Relaxed structures: NbN

Hydrostatic pressure was applied to NbN. The atoms and the lattice relaxed at each pressure.

NbN (Fm-3m), unstable to distortion according to a learned potential, relaxed in r2SCAN (VASP):
{"group": "Fm-3m", "cell": {"a": 4.45}, "sites": [["N", "4a", 0, 0, 0], ["Nb", "4b", 0, 0, 0.5]]}

NbN (Fm-3m), at 1.5 GPa, relaxed in PBEsol (Quantum ESPRESSO):
{"group": "Fm-3m", "cell": {"a": 4.372}, "sites": [["N", "4a", 0, 0, 0], ["Nb", "4b", 0, 0, 0.5]]}

NbN (Fm-3m), at 1.5 GPa, relaxed in PBE (GPAW):
{"group": "Fm-3m", "cell": {"a": 4.403}, "sites": [["N", "4a", 0, 0, 0], ["Nb", "4b", 0, 0, 0.5]]}

NbN (Fm-3m), at 1.5 GPa, relaxed in r2SCAN (VASP):
{"group": "Fm-3m", "cell": {"a": 4.443}, "sites": [["N", "4a", 0, 0, 0], ["Nb", "4b", 0, 0, 0.5]]}

NbN (Fm-3m), at 3 GPa, relaxed in PBEsol (Quantum ESPRESSO):
{"group": "Fm-3m", "cell": {"a": 4.366}, "sites": [["N", "4a", 0, 0, 0], ["Nb", "4b", 0, 0, 0.5]]}

NbN (Fm-3m), at 3 GPa, relaxed in PBE (GPAW):
{"group": "Fm-3m", "cell": {"a": 4.396}, "sites": [["N", "4a", 0, 0, 0], ["Nb", "4b", 0, 0, 0.5]]}

NbN (Fm-3m), at 3 GPa, relaxed in r2SCAN (VASP):
{"group": "Fm-3m", "cell": {"a": 4.436}, "sites": [["N", "4a", 0, 0, 0], ["Nb", "4b", 0, 0, 0.5]]}

NbN (Fm-3m), at 4.5 GPa, relaxed in PBEsol (Quantum ESPRESSO):
{"group": "Fm-3m", "cell": {"a": 4.359}, "sites": [["N", "4a", 0, 0, 0], ["Nb", "4b", 0, 0, 0.5]]}

NbN (Fm-3m), at 4.5 GPa, relaxed in PBE (GPAW):
{"group": "Fm-3m", "cell": {"a": 4.39}, "sites": [["N", "4a", 0, 0, 0], ["Nb", "4b", 0, 0, 0.5]]}

NbN (Fm-3m), at 4.5 GPa, relaxed in r2SCAN (VASP):
{"group": "Fm-3m", "cell": {"a": 4.43}, "sites": [["N", "4a", 0, 0, 0], ["Nb", "4b", 0, 0, 0.5]]}
